Relaxed structures: Zn2LaAuTe4

Hydrostatic pressure was applied to Zn2LaAuTe4. The atoms and the lattice relaxed at each pressure.

Zn2LaAuTe4 (P2/m), at 1 GPa, relaxed in r2SCAN (VASP) (doubtful: the cell's symmetry or starting geometry may have kept it from a lower structure):
{"group": "P2/m", "cell": {"a": 7.105, "b": 4.345, "c": 7.391, "beta": 107.16}, "sites": [["Au", "1a", 0, 0, 0], ["La", "1e", 0.5, 0.5, 0], ["Te", "2m", 0.2558, 0, 0.7036], ["Te", "2n", 0.2086, 0.5, 0.2475], ["Zn", "1f", 0, 0.5, 0.5], ["Zn", "1g", 0.5, 0, 0.5]]}

Zn2LaAuTe4 (P2/m), at 1 GPa, relaxed in PBEsol (VASP) (doubtful: the cell's symmetry or starting geometry may have kept it from a lower structure):
{"group": "P2/m", "cell": {"a": 6.932, "b": 4.233, "c": 7.407, "beta": 108.83}, "sites": [["Au", "1a", 0, 0, 0], ["La", "1e", 0.5, 0.5, 0], ["Te", "2m", 0.2453, 0, 0.7081], ["Te", "2n", 0.2177, 0.5, 0.2546], ["Zn", "1f", 0, 0.5, 0.5], ["Zn", "1g", 0.5, 0, 0.5]]}

Zn2LaAuTe4 (P2/m), at 2 GPa, relaxed in r2SCAN (VASP) (doubtful: the cell's symmetry or starting geometry may have kept it from a lower structure):
{"group": "P2/m", "cell": {"a": 7.043, "b": 4.306, "c": 7.393, "beta": 107.79}, "sites": [["Au", "1a", 0, 0, 0], ["La", "1e", 0.5, 0.5, 0], ["Te", "2m", 0.2533, 0, 0.7038], ["Te", "2n", 0.2123, 0.5, 0.2503], ["Zn", "1f", 0, 0.5, 0.5], ["Zn", "1g", 0.5, 0, 0.5]]}

Zn2LaAuTe4 (P2/m), at 2 GPa, relaxed in PBEsol (VASP) (doubtful: the cell's symmetry or starting geometry may have kept it from a lower structure):
{"group": "P2/m", "cell": {"a": 6.861, "b": 4.208, "c": 7.408, "beta": 109.12}, "sites": [["Au", "1a", 0, 0, 0], ["La", "1e", 0.5, 0.5, 0], ["Te", "2m", 0.2429, 0, 0.7095], ["Te", "2n", 0.2218, 0.5, 0.2582], ["Zn", "1f", 0, 0.5, 0.5], ["Zn", "1g", 0.5, 0, 0.5]]}

Zn2LaAuTe4 (P2/m), at 3 GPa, relaxed in r2SCAN (VASP) (doubtful: the cell's symmetry or starting geometry may have kept it from a lower structure):
{"group": "P2/m", "cell": {"a": 6.984, "b": 4.275, "c": 7.392, "beta": 108.28}, "sites": [["Au", "1a", 0, 0, 0], ["La", "1e", 0.5, 0.5, 0], ["Te", "2m", 0.2512, 0, 0.7043], ["Te", "2n", 0.2154, 0.5, 0.2528], ["Zn", "1f", 0, 0.5, 0.5], ["Zn", "1g", 0.5, 0, 0.5]]}

Zn2LaAuTe4 (P2/m), at 3 GPa, relaxed in PBEsol (VASP) (doubtful: the cell's symmetry or starting geometry may have kept it from a lower structure):
{"group": "P2/m", "cell": {"a": 6.792, "b": 4.184, "c": 7.41, "beta": 109.28}, "sites": [["Au", "1a", 0, 0, 0], ["La", "1e", 0.5, 0.5, 0], ["Te", "2m", 0.2405, 0, 0.7113], ["Te", "2n", 0.2259, 0.5, 0.2618], ["Zn", "1f", 0, 0.5, 0.5], ["Zn", "1g", 0.5, 0, 0.5]]}

Zn2LaAuTe4 (P2/m), at 4 GPa, relaxed in r2SCAN (VASP) (doubtful: the cells may differ in a second way, such as a distortion that only some of them made, so their differences needn't come from the stated change):
{"group": "P2/m", "cell": {"a": 6.851, "b": 4.156, "c": 7.553, "beta": 104.68}, "sites": [["Au", "1a", 0, 0, 0], ["La", "1e", 0.5, 0.5, 0], ["Te", "2m", 0.2084, 0, 0.7458], ["Te", "2n", 0.2715, 0.5, 0.3055], ["Zn", "1f", 0, 0.5, 0.5], ["Zn", "1g", 0.5, 0, 0.5]]}

Zn2LaAuTe4 (P2/m), at 4 GPa, relaxed in PBEsol (VASP) (doubtful: the cells may differ in a second way, such as a distortion that only some of them made, so their differences needn't come from the stated change):
{"group": "P2/m", "cell": {"a": 6.7, "b": 4.088, "c": 7.5, "beta": 105.93}, "sites": [["Au", "1a", 0, 0, 0], ["La", "1e", 0.5, 0.5, 0], ["Te", "2m", 0.2078, 0, 0.7391], ["Te", "2n", 0.2672, 0.5, 0.2976], ["Zn", "1f", 0, 0.5, 0.5], ["Zn", "1g", 0.5, 0, 0.5]]}
